Crystal record: LaBiSc2O6 (Pmn21)

LaBiSc2O6 was modelled from BiInO3 (Pnma) by replacing 50% of the Bi by La in an ordered pattern, then replacing In by Sc.

The geometry is from r2SCAN (VASP, 520 eV cutoff) under symmetry constraints. Single-point runs followed with the hybrid HSE06 (VASP). Values from PBEsol (VASP) and the machine-learned potential MACE-MPA-0 follow a separate relaxation.

Computing times, on virtual CPUs of a shared Intel Xeon server
Method | k-points | One run
r2SCAN (VASP) | 5×4×6 | 4.1 min on 16 CPUs
PBEsol (VASP) | 5×4×6 | 5.2 min on 8 CPUs
HSE06 (VASP) | 3×2×3 | 23 min on 16 CPUs
HSE06+BSE (VASP) | 4×3×4 | 37 min on 16 CPUs
MACE-MPA-0 | n/a | under 1 s on 1 CPU
One run is the wall time to compute the 20-atom cell from scratch, at fixed geometry with those k-points, plus any analysis of its bands, orbitals and charges, which differs between methods. The time of a method with +BSE in its name includes its semilocal bands and screening, but not the run whose gap it borrows.

Spin-orbit coupling is left out of the properties listed below, though the crystal holds Bi.

The crystal is orthorhombic, Pmn21 (No. 31), with a = 8.085 Å, b = 5.853 Å, c = 5.619 Å. Its sites are O 2a (0, 0.793, 0.113), 2a (0, 0.271, 0.400), 4b (0.308, 0.055, 0.191), 4b (0.298, 0.557, 0.309); Sc 4b (0.248, 0.258, 0.498); La 2a (0, 0.200, 0.986); Bi 2a (0, 0.717, 0.507). La has 8 O at 2.37 to 2.87 Å; Sc has 6 O at 2.08 to 2.17 Å; Bi has 3 O at 2.26 to 2.30 Å.

Property | Method and value
Band gap (eV) | r2SCAN gives 3.62, HSE06 gives 4.34, PBEsol gives 3.17
Formation energy (eV/atom) | r2SCAN gives −3.224, PBEsol gives −3.047
Volume per atom (Å³) | r2SCAN gives 13.29, PBEsol gives 13.05, MACE-MPA-0 gives 13.58
Bulk modulus (GPa) | MACE-MPA-0 gives 148
Harmonic-mean hole mass (m_e) | r2SCAN gives 2.19, PBEsol gives 2.13

In r2SCAN the gap is indirect; the valence edge is mainly O p; the conduction edge is mainly Bi p and Sc d. LMBJ in the program VASP has no result, as it failed a test of convergence. Excitons were added by the Bethe-Salpeter equation (HSE06+BSE, in VASP), on PBEsol bands moved rigidly to the gap of HSE06. The equation's k-mesh and limited bands can put its refractive index 5% off, or 10% near the absorption edge. HSE06's gap is often 1 to 3 eV too narrow in a wide-gap crystal, and about 1 eV in a thin film, which puts the excitons too low by as much, and an index up to 15% too high. In HSE06+BSE, the mean refractive index at 589 nm is 2.48.

At 0 K, MACE-MPA-0 finds no imaginary vibration in a supercell of 80 atoms.